NiAuAgIn (I-4m2)

This crystal was built from PdAuAgIn (I-4m2) by replacing Pd by Ni.

Method
The geometry is from r2SCAN (our DFT code, 500 eV cutoff) under symmetry constraints. Values from the hybrid HSE06 (our DFT code) and PBEsol (our DFT code) follow a separate relaxation.

Computing times, on virtual CPUs of a shared AMD EPYC server
Method | k-points | One run
r2SCAN (our DFT code) | 12×12×12 | 74 s on 1 CPU
PBEsol (our DFT code) | 12×12×12 | 55 s on 1 CPU
r2SCAN+rVV10 (our DFT code) | 12×12×12 | 45 s on 1 CPU
r2SCAN-L (VASP) | 12×12×12 | not given
HSE06 (our DFT code) | 10×10×10 | 46 s on 8 CPUs
HISS (our DFT code) | 10×10×10 | 40 s on 8 CPUs
RPA@r2SCAN (VASP) | n/a | not given
One run is the wall time to compute the 4-atom cell from scratch, at fixed geometry with those k-points, plus any analysis of its bands, orbitals and charges, which differs between methods. The RPA's time for a cell covers about twenty starts of its program, on the primitive cell and several k-meshes, which count as one run.

The properties listed below are for a state with no moment on Ni. HSE06 tends to make a metal's bands too wide and its moments too large, so a GGA is often nearer to measurement. The density of states is a broadened average over interpolated bands, and can be 20% or more from the value at the Fermi level itself.

Structure
The crystal is tetragonal (I-4m2). Its primitive cell in JSON:
{"lattice_angstrom": [[2.0312, 3.9547, -2.0312], [-2.0312, 3.9547, 2.0312], [2.0312, -3.9547, 2.0312]], "species": ["Ni", "Ag", "In", "Au"], "fractional": [[0.0, 0.0, 0.0], [0.25, 0.75, 0.5], [0.75, 0.25, 0.5], [0.5, 0.5, 0.0]]}

Stability
At 0 K, r2SCAN finds no imaginary vibration at the zone centre. The RPA's numerical error is about 5 meV per atom in a crystal with a clear gap and 15 in one without, or at times three times that, so it doesn't resolve smaller differences. Its formation energies count from magnetic elements whose own energies can be 0.1 to 0.2 eV per atom off. In RPA@r2SCAN (VASP), at the r2SCAN geometry, this crystal's formation energy from the elements is −0.068 eV/atom.

Properties
Property | r2SCAN | HSE06 | PBEsol
Formation energy (eV/atom) | −0.025 | −0.051 | −0.050
Volume per atom (Å³) | 16.32 | 16.44 | 15.95
Bulk modulus (GPa) | n/a | 123 | 142
Density of states at E_F (states/eV per atom) | 0.46 | 0.37 | 0.48
Shear modulus (GPa) | n/a | 25 | 31
Debye temperature from elasticity (K) | n/a | 189 | 211

It has no band gap in r2SCAN, and the states at the Fermi level are mainly Ni d and In p. It has none in HSE06 or HISS either.